Relaxed structures: Zn3Se2Te

Films of Zn3Se2Te with (100) faces were cut to different thicknesses. Each has the bulk's composition, and bare surfaces. Indices refer to the conventional cell of the ordered crystal (I-4m2). On the cubic axes of the simpler crystal in which Se and Te aren't told apart, (100) is of the type {110}. The in-plane lattice was held at the bulk's, and all atoms relaxed.

The (100) surface of Zn3Se2Te (I-4m2), 4.1 Å film, relaxed in HSE06:
12
Lattice="4.1441 0 0 0 17.495 0 0 0 15.0476" pbc="T T F"
Te 0 12.856 5.975
Se 0 1.299 6.358
Se 0 7.056 6.59
Zn 2.072 0.273 7.112
Zn 2.072 11.78 7.064
Zn 2.072 6.099 7.433
Zn 0 14.847 7.614
Zn 0 9.02 7.936
Zn 0 3.033 7.984
Se 2.072 15.804 8.458
Se 2.072 10.047 8.69
Te 2.072 4.108 9.073

The (100) surface of Zn3Se2Te (I-4m2), 4.1 Å film, relaxed in PBEsol:
12
Lattice="4.0951 0 0 0 17.2699 0 0 0 15.0476" pbc="T T F"
Te 0 12.686 5.99
Se 0 1.278 6.338
Se 0 6.97 6.572
Zn 2.048 0.272 7.124
Zn 2.048 11.626 7.09
Zn 2.048 6.026 7.434
Zn 0 14.661 7.613
Zn 0 8.907 7.924
Zn 0 2.991 7.957
Se 2.048 15.605 8.476
Se 2.048 9.913 8.71
Te 2.048 4.051 9.058

The (100) surface of Zn3Se2Te (I-4m2), 4.1 Å film, relaxed in r2SCAN:
12
Lattice="4.1221 0 0 0 17.3784 0 0 0 15.0476" pbc="T T F"
Te 0 12.766 5.992
Se 0 1.284 6.352
Se 0 7.012 6.585
Zn 2.061 0.274 7.118
Zn 2.061 11.702 7.084
Zn 2.061 6.064 7.43
Zn 0 14.753 7.617
Zn 0 8.963 7.929
Zn 0 3.013 7.964
Se 2.061 15.701 8.463
Se 2.061 9.973 8.696
Te 2.061 4.076 9.056

The (100) surface of Zn3Se2Te (I-4m2), 6.1 Å film, relaxed in HSE06:
18
Lattice="4.1441 0 0 0 17.495 0 0 0 17.0951" pbc="T T F"
Te 0 13.119 6.213
Se 0 1.309 6.405
Se 0 7.37 6.387
Zn 2.072 0.178 6.928
Zn 2.072 6.217 6.866
Zn 2.072 11.791 6.91
Zn 0 2.549 8.548
Te 2.072 4.212 8.548
Zn 0 8.574 8.548
Se 2.072 10.005 8.548
Zn 0 14.418 8.548
Se 2.072 15.859 8.548
Zn 2.072 0.178 10.167
Zn 2.072 6.217 10.229
Zn 2.072 11.791 10.185
Se 0 1.309 10.69
Se 0 7.37 10.708
Te 0 13.119 10.882

The (100) surface of Zn3Se2Te (I-4m2), 6.1 Å film, relaxed in PBEsol:
18
Lattice="4.0951 0 0 0 17.2699 0 0 0 17.0951" pbc="T T F"
Te 0 12.959 6.227
Se 0 1.301 6.41
Se 0 7.286 6.394
Zn 2.048 6.149 6.919
Zn 2.048 0.188 6.977
Zn 2.048 11.653 6.961
Zn 0 2.493 8.548
Te 2.048 4.137 8.548
Zn 0 8.443 8.548
Se 2.048 9.857 8.548
Zn 0 14.21 8.548
Se 2.048 15.634 8.548
Zn 2.048 0.188 10.118
Zn 2.048 11.653 10.134
Zn 2.048 6.149 10.176
Se 0 1.301 10.685
Se 0 7.286 10.701
Te 0 12.959 10.868

The (100) surface of Zn3Se2Te (I-4m2), 6.1 Å film, relaxed in r2SCAN:
18
Lattice="4.1221 0 0 0 17.3784 0 0 0 17.0951" pbc="T T F"
Te 0 13.031 6.217
Se 0 1.294 6.412
Se 0 7.327 6.395
Zn 2.061 6.19 6.896
Zn 2.061 11.722 6.936
Zn 2.061 0.18 6.955
Zn 0 2.521 8.548
Te 2.061 4.177 8.548
Zn 0 8.515 8.548
Se 2.061 9.935 8.548
Zn 0 14.309 8.548
Se 2.061 15.741 8.548
Zn 2.061 0.18 10.141
Zn 2.061 6.19 10.199
Zn 2.061 11.722 10.159
Se 0 1.294 10.683
Se 0 7.327 10.7
Te 0 13.031 10.878

The (100) surface of Zn3Se2Te (I-4m2), 8.2 Å film, relaxed in HSE06:
24
Lattice="4.1441 0 0 0 17.495 0 0 0 19.1427" pbc="T T F"
Te 0 13.048 6.241
Se 0 1.227 6.283
Se 0 7.511 6.352
Zn 2.072 6.372 6.869
Zn 2.072 0.18 6.974
Zn 2.072 11.814 7.123
Zn 0 2.667 8.246
Te 2.072 4.291 8.426
Zn 0 14.497 8.432
Zn 0 8.662 8.506
Se 2.072 15.904 8.617
Se 2.072 10.051 8.759
Se 0 1.304 10.383
Se 0 7.156 10.526
Zn 2.072 17.409 10.636
Zn 2.072 5.75 10.711
Te 0 13.038 10.716
Zn 2.072 11.415 10.896
Zn 0 3.066 12.02
Zn 0 8.927 12.169
Zn 0 15.119 12.274
Se 2.072 16.259 12.791
Te 2.072 4.3 12.902
Se 2.072 9.975 12.86

The (100) surface of Zn3Se2Te (I-4m2), 8.2 Å film, relaxed in PBEsol:
24
Lattice="4.0951 0 0 0 17.2699 0 0 0 19.1427" pbc="T T F"
Se 0 1.222 6.29
Te 0 12.865 6.265
Se 0 7.444 6.383
Zn 2.048 6.318 6.936
Zn 2.048 0.196 7.02
Zn 2.048 11.662 7.183
Zn 0 2.628 8.25
Te 2.048 4.233 8.442
Zn 0 14.289 8.44
Zn 0 8.537 8.541
Se 2.048 15.682 8.616
Se 2.048 9.909 8.795
Se 0 1.274 10.347
Se 0 7.047 10.527
Zn 2.048 17.172 10.602
Zn 2.048 5.654 10.703
Te 0 12.868 10.7
Zn 2.048 11.263 10.892
Zn 0 3.027 11.96
Zn 0 8.831 12.123
Zn 0 14.953 12.207
Se 2.048 16.079 12.76
Te 2.048 4.23 12.878
Se 2.048 9.857 12.853

The (100) surface of Zn3Se2Te (I-4m2), 8.2 Å film, relaxed in r2SCAN:
24
Lattice="4.1221 0 0 0 17.3784 0 0 0 19.1427" pbc="T T F"
Se 0 1.211 6.291
Te 0 12.951 6.258
Se 0 7.483 6.369
Zn 2.061 6.356 6.9
Zn 2.061 0.182 6.997
Zn 2.061 11.736 7.153
Zn 0 2.644 8.246
Te 2.061 4.261 8.416
Zn 0 14.386 8.446
Zn 0 8.601 8.526
Se 2.061 15.788 8.618
Se 2.061 9.981 8.776
Se 0 1.292 10.367
Se 0 7.098 10.525
Zn 2.061 17.29 10.616
Zn 2.061 5.696 10.697
Te 0 12.951 10.726
Zn 2.061 11.334 10.897
Zn 0 3.047 11.99
Zn 0 8.871 12.146
Zn 0 15.045 12.243
Se 2.061 16.172 12.773
Te 2.061 4.262 12.885
Se 2.061 9.9 12.852
